Relaxed structures: ScIn3

One point defect at a time was put into ScIn3: Sc vacancy; In-on-Sc antisite; In vacancy. The perfect cell has 32 atoms. Its lattice was held, and the atoms relaxed.

A neutral In-on-Sc antisite in ScIn3 (Pm-3m), 32-atom cell, relaxed in PBEsol (Quantum ESPRESSO):
{"group": "Pm-3m", "cell": {"a": 8.901}, "sites": [["In", "1a", 0, 0, 0], ["In", "12i", 0, 0.2519, 0.2519], ["In", "12j", 0.2503, 0.2503, 0.5], ["Sc", "1b", 0.5, 0.5, 0.5], ["Sc", "3c", 0, 0.5, 0.5], ["Sc", "3d", 0, 0, 0.5]]}

A neutral In vacancy in ScIn3 (Pm-3m), 32-atom cell, relaxed in PBEsol (Quantum ESPRESSO):
{"group": "P4/mmm", "cell": {"a": 8.901, "c": 8.901}, "sites": [["In", "1b", 0, 0, 0.5], ["In", "1c", 0.5, 0.5, 0], ["In", "1d", 0.5, 0.5, 0.5], ["In", "2e", 0, 0.5, 0.5], ["In", "2f", 0, 0.5, 0], ["In", "8s", 0, 0.2409, 0.2378], ["In", "8t", 0.2478, 0.5, 0.253], ["Sc", "4j", 0.2569, 0.2569, 0], ["Sc", "4k", 0.2472, 0.2472, 0.5]]}
